Relaxed structures: Ba2ZrTiO6

A uniaxial stress strained Ba2ZrTiO6 along [001]. Positive strain is tensile. The atoms and the rest of the lattice relaxed, so that the only stress is the imposed one.

Ba2ZrTiO6 (P4/mmm), +0.8% uniaxial strain along [001], relaxed in PBEsol (Quantum ESPRESSO):
{"group": "P4/mmm", "cell": {"a": 4.092, "c": 8.194}, "sites": [["Ba", "2h", 0.5, 0.5, 0.2607], ["O", "2e", 0, 0.5, 0.5], ["O", "2f", 0, 0.5, 0], ["O", "2g", 0, 0, 0.2618], ["Ti", "1b", 0, 0, 0.5], ["Zr", "1a", 0, 0, 0]]}

Ba2ZrTiO6 (P4/mmm), +1.6% uniaxial strain along [001], relaxed in PBEsol (Quantum ESPRESSO):
{"group": "P4/mmm", "cell": {"a": 4.085, "c": 8.259}, "sites": [["Ba", "2h", 0.5, 0.5, 0.261], ["O", "2e", 0, 0.5, 0.5], ["O", "2f", 0, 0.5, 0], ["O", "2g", 0, 0, 0.262], ["Ti", "1b", 0, 0, 0.5], ["Zr", "1a", 0, 0, 0]]}

Ba2ZrTiO6 (P4/mmm), +2.4% uniaxial strain along [001], relaxed in PBEsol (Quantum ESPRESSO):
{"group": "P4/mmm", "cell": {"a": 4.078, "c": 8.324}, "sites": [["Ba", "2h", 0.5, 0.5, 0.2612], ["O", "2e", 0, 0.5, 0.5], ["O", "2f", 0, 0.5, 0], ["O", "2g", 0, 0, 0.2621], ["Ti", "1b", 0, 0, 0.5], ["Zr", "1a", 0, 0, 0]]}

Ba2ZrTiO6 (P4/mmm), +2.4% uniaxial strain along [001], other dimensions held, relaxed in PBEsol (Quantum ESPRESSO):
{"group": "P4/mmm", "cell": {"a": 4.1, "c": 8.324}, "sites": [["Ba", "2h", 0.5, 0.5, 0.2614], ["O", "2e", 0, 0.5, 0.5], ["O", "2f", 0, 0.5, 0], ["O", "2g", 0, 0, 0.2622], ["Ti", "1b", 0, 0, 0.5], ["Zr", "1a", 0, 0, 0]]}
